Relaxed structures: InGaAl2N4

In InGaAl2N4, every Ga atom was replaced by B or Sc. Each began in the structure of InGaAl2N4, and the atoms and the lattice relaxed within its symmetry.

InScAl2N4 (P3m1), held on the lattice of InGaAl2N4, relaxed in PBE:
{"group": "P3m1", "cell": {"a": 3.255, "c": 10.643}, "sites": [["Al", "1a", 0, 0, 0.7363], ["Al", "1c", "2/3", "1/3", 0.5119], ["In", "1c", "2/3", "1/3", 0.993], ["N", "1a", 0, 0, 0.4612], ["N", "1a", 0, 0, 0.9115], ["N", "1c", "2/3", "1/3", 0.195], ["N", "1c", "2/3", "1/3", 0.6879], ["Sc", "1a", 0, 0, 0.2633]]}
